Relaxed structures: InAl3N3P

Biaxial strain was applied to InAl3N3P in the (001) plane. Positive strain is tensile. Indices refer to the conventional cell of the ordered crystal (Pm). The atoms and the rest of the lattice relaxed, so that the only stress is the imposed one.

InAl3N3P (Pm), -0.75% biaxial strain in the (001) plane, relaxed in r2SCAN (VASP):
{"group": "Pm", "cell": {"a": 5.539, "b": 3.34, "c": 5.87, "beta": 90.05}, "sites": [["Al", "1a", 0.0255, 0, 0.3639], ["Al", "1b", 0.0275, 0.5, 0.8054], ["Al", "1b", 0.4358, 0.5, 0.1652], ["In", "1a", 0.5251, 0, 0.6671], ["N", "1a", 0.3605, 0, 0.3207], ["N", "1a", 0.9253, 0, 0.668], ["N", "1b", 0.3641, 0.5, 0.8471], ["P", "1b", 0.8562, 0.5, 0.1626]]}

InAl3N3P (Pm), -0.75% biaxial strain in the (001) plane, relaxed in PBEsol (Quantum ESPRESSO):
{"group": "Pm", "cell": {"a": 5.536, "b": 3.336, "c": 5.876, "beta": 90.16}, "sites": [["Al", "1a", 0.0258, 0, 0.3649], ["Al", "1b", 0.0275, 0.5, 0.8043], ["Al", "1b", 0.4343, 0.5, 0.1655], ["In", "1a", 0.5256, 0, 0.6674], ["N", "1a", 0.3622, 0, 0.3228], ["N", "1a", 0.9229, 0, 0.6685], ["N", "1b", 0.3657, 0.5, 0.8455], ["P", "1b", 0.8559, 0.5, 0.1612]]}

InAl3N3P (Pm), -1.5% biaxial strain in the (001) plane, relaxed in r2SCAN (VASP):
{"group": "Pm", "cell": {"a": 5.497, "b": 3.315, "c": 5.902, "beta": 90.11}, "sites": [["Al", "1a", 0.0248, 0, 0.3644], ["Al", "1b", 0.0272, 0.5, 0.8055], ["Al", "1b", 0.4353, 0.5, 0.1653], ["In", "1a", 0.5242, 0, 0.6667], ["N", "1a", 0.3614, 0, 0.322], ["N", "1a", 0.9253, 0, 0.6668], ["N", "1b", 0.3647, 0.5, 0.8485], ["P", "1b", 0.8571, 0.5, 0.1608]]}

InAl3N3P (Pm), -1.5% biaxial strain in the (001) plane, relaxed in PBEsol (Quantum ESPRESSO):
{"group": "Pm", "cell": {"a": 5.494, "b": 3.311, "c": 5.91, "beta": 90.23}, "sites": [["Al", "1a", 0.025, 0, 0.3654], ["Al", "1b", 0.0272, 0.5, 0.8043], ["Al", "1b", 0.4338, 0.5, 0.1656], ["In", "1a", 0.5247, 0, 0.6671], ["N", "1a", 0.3631, 0, 0.3242], ["N", "1a", 0.9229, 0, 0.6671], ["N", "1b", 0.3663, 0.5, 0.8471], ["P", "1b", 0.8568, 0.5, 0.1592]]}

InAl3N3P (Pm), -2.25% biaxial strain in the (001) plane, relaxed in r2SCAN (VASP):
{"group": "Pm", "cell": {"a": 5.456, "b": 3.289, "c": 5.935, "beta": 90.17}, "sites": [["Al", "1a", 0.0241, 0, 0.3649], ["Al", "1b", 0.0268, 0.5, 0.8056], ["Al", "1b", 0.4348, 0.5, 0.1654], ["In", "1a", 0.5233, 0, 0.6663], ["N", "1a", 0.3623, 0, 0.3234], ["N", "1a", 0.9253, 0, 0.6655], ["N", "1b", 0.3654, 0.5, 0.8499], ["P", "1b", 0.858, 0.5, 0.159]]}

InAl3N3P (Pm), -2.25% biaxial strain in the (001) plane, relaxed in PBEsol (Quantum ESPRESSO):
{"group": "Pm", "cell": {"a": 5.452, "b": 3.285, "c": 5.946, "beta": 90.29}, "sites": [["Al", "1a", 0.0242, 0, 0.3658], ["Al", "1b", 0.0269, 0.5, 0.8044], ["Al", "1b", 0.4332, 0.5, 0.1658], ["In", "1a", 0.5237, 0, 0.6668], ["N", "1a", 0.3641, 0, 0.3257], ["N", "1a", 0.923, 0, 0.6656], ["N", "1b", 0.367, 0.5, 0.8487], ["P", "1b", 0.8578, 0.5, 0.1573]]}

InAl3N3P (Pm), -2.25% biaxial strain in the (001) plane, other dimensions held, relaxed in r2SCAN (VASP):
{"group": "Pm", "cell": {"a": 5.456, "b": 3.289, "c": 5.839, "beta": 90.01}, "sites": [["Al", "1a", 0.025, 0, 0.6356], ["Al", "1b", 0.0272, 0.5, 0.1943], ["Al", "1b", 0.4342, 0.5, 0.8349], ["In", "1a", 0.5256, 0, 0.334], ["N", "1a", 0.3618, 0, 0.678], ["N", "1a", 0.9254, 0, 0.3322], ["N", "1b", 0.365, 0.5, 0.1523], ["P", "1b", 0.8558, 0.5, 0.8387]]}

InAl3N3P (Pm), -2.25% biaxial strain in the (001) plane, other dimensions held, relaxed in PBEsol (Quantum ESPRESSO):
{"group": "Pm", "cell": {"a": 5.452, "b": 3.285, "c": 5.842, "beta": 90.09}, "sites": [["Al", "1a", 0.0252, 0, 0.3654], ["Al", "1b", 0.0274, 0.5, 0.8045], ["Al", "1b", 0.4325, 0.5, 0.1653], ["In", "1a", 0.5262, 0, 0.6663], ["N", "1a", 0.3636, 0, 0.3241], ["N", "1a", 0.923, 0, 0.6683], ["N", "1b", 0.3667, 0.5, 0.8462], ["P", "1b", 0.8553, 0.5, 0.1598]]}
